Crystal record: Ba2NbZrO6 (P4/mmm)

Ba2NbZrO6 was derived from Pb2HfZrO6 (P4/mmm; itself made from PbZrO3 by substitution) by replacing Hf by Nb, then replacing Pb by Ba.

Structure relaxed by PBEsol in the program VASP. Relaxed separately: the machine-learned potential SevenNet-0.

Computing times, on virtual CPUs of a shared server
Method | k-points | One run
PBEsol (VASP) | 8×8×4 | 3.9 min on 1 CPU
SCAN (VASP) | 8×8×4 | 4.6 min on 2 CPUs
SevenNet-0 | n/a | under 1 s on 1 CPU
One run is the wall time to compute the 10-atom cell from scratch, at fixed geometry with those k-points, plus any analysis of its bands, orbitals and charges, which differs between methods.

The density of states is a broadened average over interpolated bands, and can be 20% or more from the value at the Fermi level itself.

Property | Method and value
Formation energy (eV/atom) | PBEsol gives −3.169, SevenNet-0 gives −3.020
Volume per atom (Å³) | PBEsol gives 14.16, SevenNet-0 gives 14.92
Bulk modulus (GPa) | SevenNet-0 gives 151
Density of states at E_F (states/eV per atom) | PBEsol gives 0.22

It has no band gap in PBEsol, and the states at the Fermi level are mainly Nb d.

At 0 K, SevenNet-0 finds no imaginary vibration in a supercell of 40 atoms.

The crystal is tetragonal (P4/mmm). Its primitive cell in fractional coordinates:
a, b, c = 4.134, 4.134, 8.286 Å; α, β, γ = 90°, 90°, 90°
O 0.5 0 0
O 0 0 0.244
O 0 0.5 0
O 0.5 0 0.5
O 0 0 0.756
O 0 0.5 0.5
Zr 0 0 0.5
Nb 0 0 0
Ba 0.5 0.5 0.2481
Ba 0.5 0.5 0.7519